Trigonal WMoNi3Al7 from first principles

WMoNi3Al7 was modelled from WMoPt3Al7 (P312; itself made from WAl5 by substitution) by replacing Pt by Ni.

The geometry is from PBE (Quantum ESPRESSO, 50 Ry cutoff) under symmetry constraints. Values from the machine-learned potential MACE-MPA-0 follow a separate relaxation.

Computing times, on virtual CPUs of a shared server
Method | k-points | Work | Runs | Total CPU time
PBE (Quantum ESPRESSO) | 8×8×4 | 5 cells of 12 atoms, relaxed | 25 | 10 h
MACE-MPA-0 | n/a | 5 cells of 12 atoms, relaxed, some with phonons and elastic constants | 128 | 1.6 min
This crystal was computed as one of a series. A total includes any relaxation, mostly from another method's geometry, and further runs for band edges, spin states, other properties or references, whose cells and meshes can differ.

The properties listed below are for a state with no moment on Ni. The density of states is a broadened average over interpolated bands, and can be 20% or more from the value at the Fermi level itself.

The crystal is trigonal (P312). Its primitive cell in POSCAR format:
WMoNi3Al7
1.0
0 -4.1471 2.3943
0 4.1471 2.3943
-8.5239 0 0
Al Mo W Ni
7 1 1 3
Direct
0 0 0
0.3343 0.337 0.7447
0.0027 0.337 0.2553
0.3343 0.9973 0.2553
0.663 0.9973 0.7447
0.0027 0.6657 0.7447
0.663 0.6657 0.2553
0.3333 0.6667 0
0.6667 0.3333 0.5
0 0 0.5
0.3333 0.6667 0.5
0.6667 0.3333 0

At 0 K, MACE-MPA-0 finds no imaginary vibration in a supercell of 48 atoms.

Method | Formation energy (eV/atom) | Volume per atom (Å³) | Bulk modulus (GPa) | Density of states within 0.4 eV of E_F (states/eV per atom)
PBE | −0.177 | 14.11 | n/a | 0.59
MACE-MPA-0 | −0.215 | 14.02 | 135 | n/a

It has no band gap in PBE. The force field EAM disagrees on the bulk modulus, giving 85 GPa.